Mg2ZnSi2 (P2/c)

Mg2ZnSi2 was derived from Mg2ZnSn2 (P2/c; itself made from AuSn4 by substitution) by replacing Sn by Si.

We optimised the atoms and lattice with plane-wave PBEsol in our DFT code, keeping the symmetry. For comparison we relaxed it with the machine-learned potential PET-OMAD-S.

Computing times, on virtual CPUs of a shared Intel Xeon (Granite Rapids) server
Method | k-points | One run
PBEsol (our DFT code) | 5×5×5 | 53 s on 1 CPU
r2SCAN (our DFT code) | 5×5×5 | 35 s on 1 CPU
PET-OMAD-S | n/a | under 1 s on 1 CPU
One run is the wall time to compute the 10-atom cell from scratch, at fixed geometry with those k-points, plus any analysis of its bands, orbitals and charges, which differs between methods.

The cell's proportions changed by 49% as it relaxed. The density of states is a broadened average over interpolated bands, and can be 20% or more from the value at the Fermi level itself. The orbitals' densities at the program's own Fermi level add up to more than the PBEsol density of states. Two such values in three are over 10% too low, and some by half. In a related crystal, the density of states at E_F still moved on a denser k-mesh.

data_Mg2ZnSi2
_symmetry_space_group_name_H-M 'P2/c'
_symmetry_Int_Tables_number 13
_cell_length_a 5.671
_cell_length_b 4.945
_cell_length_c 7.223
_cell_angle_alpha 90
_cell_angle_beta 112.68
_cell_angle_gamma 90
loop_
_atom_site_label
_atom_site_fract_x
_atom_site_fract_y
_atom_site_fract_z
Mg1 0.2309 0.6568 0.4626
Zn1 0 0.1286 0.25
Si1 0.2888 0.1607 0.624

Property | Method and value
Formation energy (eV/atom) | PBEsol gives 0.070, PET-OMAD-S gives 0.055
Volume per atom (Å³) | PBEsol gives 18.69, PET-OMAD-S gives 18.53
Bulk modulus (GPa) | PET-OMAD-S gives 59
Density of states at E_F (states/eV per atom) | PBEsol gives 0.21

It has no band gap in PBEsol, and the states at the Fermi level are mainly Si p. Local-orbital PBE in the program CP2K has no result, as its relaxation didn't settle in 14 steps.

At 0 K, PET-OMAD-S finds no imaginary vibration in a supercell of 80 atoms. In PBEsol it is unstable against its elements.